Relaxed structures: NbCl5

In NbCl5, every Nb atom was replaced by P, As or Ta. Each began in the structure of NbCl5, and the atoms and the lattice relaxed within its symmetry.

NbCl5 (P21/c), relaxed in r2SCAN+D3(BJ) (our DFT code):
{"group": "P2_1/c", "cell": {"a": 6.624, "b": 11.926, "c": 10.01, "beta": 117.87}, "sites": [["Cl", "4e", 0.0099, 0.1192, 0.2585], ["Cl", "4e", 0.116, 0.6532, 0.6337], ["Cl", "4e", 0.2254, 0.1279, 0.6782], ["Cl", "4e", 0.409, 0.107, 0.0768], ["Cl", "4e", 0.4639, 0.6676, 0.0371], ["Nb", "4e", 0.2132, 0.2207, 0.8699]]}

NbCl5 (P21/c), relaxed in optB88-vdW (CP2K):
{"group": "P2_1/c", "cell": {"a": 6.436, "b": 11.658, "c": 9.649, "beta": 115.9}, "sites": [["Cl", "4e", 0.0466, 0.1043, 0.3064], ["Cl", "4e", 0.0812, 0.6506, 0.5926], ["Cl", "4e", 0.2589, 0.1396, 0.7049], ["Cl", "4e", 0.4141, 0.6574, 0.0018], ["Cl", "4e", 0.4578, 0.1041, 0.1112], ["Nb", "4e", 0.2535, 0.2299, 0.9127]]}

PCl5 (P21/c), relaxed in optB88-vdW (CP2K):
{"group": "P2_1/c", "cell": {"a": 6.228, "b": 11.408, "c": 10.488, "beta": 118.8}, "sites": [["Cl", "4e", 0.0643, 0.1465, 0.3369], ["Cl", "4e", 0.0763, 0.6022, 0.6702], ["Cl", "4e", 0.2781, 0.116, 0.7128], ["Cl", "4e", 0.4124, 0.7049, 0.0611], ["Cl", "4e", 0.4199, 0.1239, 0.086], ["P", "4e", 0.2529, 0.1976, 0.8819]]}

AsCl5 (P21/c), relaxed in r2SCAN+D3(BJ) (our DFT code):
{"group": "P2_1/c", "cell": {"a": 6.478, "b": 10.945, "c": 11.565, "beta": 121.72}, "sites": [["As", "4e", 0.2627, 0.2171, 0.9046], ["Cl", "4e", 0.0649, 0.6093, 0.6446], ["Cl", "4e", 0.0749, 0.1151, 0.3896], ["Cl", "4e", 0.247, 0.1447, 0.7258], ["Cl", "4e", 0.41, 0.6739, 0.0485], ["Cl", "4e", 0.4706, 0.1251, 0.0969]]}

AsCl5 (P21/c), relaxed in optB88-vdW (CP2K):
{"group": "P2_1/c", "cell": {"a": 6.406, "b": 10.859, "c": 11.373, "beta": 121.21}, "sites": [["As", "4e", 0.2606, 0.2148, 0.9035], ["Cl", "4e", 0.0684, 0.109, 0.3851], ["Cl", "4e", 0.0775, 0.6058, 0.647], ["Cl", "4e", 0.2449, 0.1408, 0.7152], ["Cl", "4e", 0.4007, 0.6747, 0.0479], ["Cl", "4e", 0.4725, 0.119, 0.1034]]}

TaCl5 (P21/c), relaxed in PBE+D3(BJ) (our DFT code) (doubtful):
{"group": "P2_1/c", "cell": {"a": 6.598, "b": 11.932, "c": 10.058, "beta": 116.27}, "sites": [["Cl", "4e", 0.0474, 0.1117, 0.3213], ["Cl", "4e", 0.0754, 0.649, 0.5901], ["Cl", "4e", 0.2573, 0.1395, 0.7174], ["Cl", "4e", 0.4278, 0.6641, 0.0009], ["Cl", "4e", 0.4485, 0.1071, 0.1106], ["Ta", "4e", 0.2498, 0.2255, 0.9145]]}

TaCl5 (P21/c), relaxed in optB88-vdW (CP2K):
{"group": "P2_1/c", "cell": {"a": 6.454, "b": 11.692, "c": 9.654, "beta": 115.7}, "sites": [["Cl", "4e", 0.0458, 0.1056, 0.3131], ["Cl", "4e", 0.0808, 0.6506, 0.5881], ["Cl", "4e", 0.257, 0.1412, 0.7113], ["Cl", "4e", 0.4196, 0.6587, 0.998], ["Cl", "4e", 0.4539, 0.1033, 0.1127], ["Ta", "4e", 0.251, 0.2298, 0.9181]]}
